Relaxed structures: LiAlO2

Biaxial strain was applied to LiAlO2 in the (001) plane. Positive strain is tensile. The atoms and the rest of the lattice relaxed, so that the only stress is the imposed one.

LiAlO2 (P41212), relaxed in PBE (SIESTA):
{"group": "P4_12_12", "cell": {"a": 5.23, "c": 6.369}, "sites": [["Al", "4a", 0.1772, 0.1772, 0], ["Li", "4a", 0.188, 0.188, 0.5], ["O", "8b", 0.1635, 0.7915, 0.4786]]}

LiAlO2 (P41212), -1.6% biaxial strain in the (001) plane, relaxed in PBEsol (VASP):
{"group": "P4_12_12", "cell": {"a": 5.091, "c": 6.354}, "sites": [["Al", "4a", 0.1755, 0.1755, 0], ["Li", "4a", 0.1894, 0.1894, 0.5], ["O", "8b", 0.1698, 0.7923, 0.479]]}

LiAlO2 (P41212), -1.6% biaxial strain in the (001) plane, relaxed in PBE (SIESTA):
{"group": "P4_12_12", "cell": {"a": 5.146, "c": 6.459}, "sites": [["Al", "4a", 0.1772, 0.1772, 0], ["Li", "4a", 0.1909, 0.1909, 0.5], ["O", "8b", 0.1681, 0.7909, 0.4785]]}

LiAlO2 (P41212), -0.8% biaxial strain in the (001) plane, relaxed in PBEsol (VASP):
{"group": "P4_12_12", "cell": {"a": 5.132, "c": 6.308}, "sites": [["Al", "4a", 0.1756, 0.1756, 0], ["Li", "4a", 0.1878, 0.1878, 0.5], ["O", "8b", 0.1674, 0.7925, 0.4791]]}

LiAlO2 (P41212), -0.8% biaxial strain in the (001) plane, relaxed in PBE (SIESTA):
{"group": "P4_12_12", "cell": {"a": 5.188, "c": 6.412}, "sites": [["Al", "4a", 0.1772, 0.1772, 0], ["Li", "4a", 0.1894, 0.1894, 0.5], ["O", "8b", 0.1658, 0.7913, 0.4786]]}

LiAlO2 (P41212), +0.8% biaxial strain in the (001) plane, relaxed in PBEsol (VASP):
{"group": "P4_12_12", "cell": {"a": 5.215, "c": 6.224}, "sites": [["Al", "4a", 0.1759, 0.1759, 0], ["Li", "4a", 0.1852, 0.1852, 0.5], ["O", "8b", 0.1627, 0.7926, 0.4792]]}

LiAlO2 (P41212), +0.8% biaxial strain in the (001) plane, relaxed in PBE (SIESTA):
{"group": "P4_12_12", "cell": {"a": 5.272, "c": 6.328}, "sites": [["Al", "4a", 0.1774, 0.1774, 0], ["Li", "4a", 0.1868, 0.1868, 0.5], ["O", "8b", 0.1611, 0.7915, 0.4786]]}

LiAlO2 (P41212), +1.6% biaxial strain in the (001) plane, relaxed in PBEsol (VASP):
{"group": "P4_12_12", "cell": {"a": 5.256, "c": 6.186}, "sites": [["Al", "4a", 0.1762, 0.1762, 0], ["Li", "4a", 0.1842, 0.1842, 0.5], ["O", "8b", 0.1603, 0.7925, 0.4792]]}

LiAlO2 (P41212), +1.6% biaxial strain in the (001) plane, relaxed in PBE (SIESTA):
{"group": "P4_12_12", "cell": {"a": 5.314, "c": 6.288}, "sites": [["Al", "4a", 0.1776, 0.1776, 0], ["Li", "4a", 0.1855, 0.1855, 0.5], ["O", "8b", 0.1588, 0.7915, 0.4786]]}

LiAlO2 (P41212), +1.6% biaxial strain in the (001) plane, other dimensions held, relaxed in PBEsol (VASP):
{"group": "P4_12_12", "cell": {"a": 5.256, "c": 6.264}, "sites": [["Al", "4a", 0.1768, 0.1768, 0], ["Li", "4a", 0.185, 0.185, 0.5], ["O", "8b", 0.1601, 0.7914, 0.4778]]}

LiAlO2 (P41212), +1.6% biaxial strain in the (001) plane, other dimensions held, relaxed in PBE (SIESTA):
{"group": "P4_12_12", "cell": {"a": 5.314, "c": 6.367}, "sites": [["Al", "4a", 0.1782, 0.1782, 0], ["Li", "4a", 0.1865, 0.1865, 0.5], ["O", "8b", 0.1586, 0.7905, 0.4773]]}
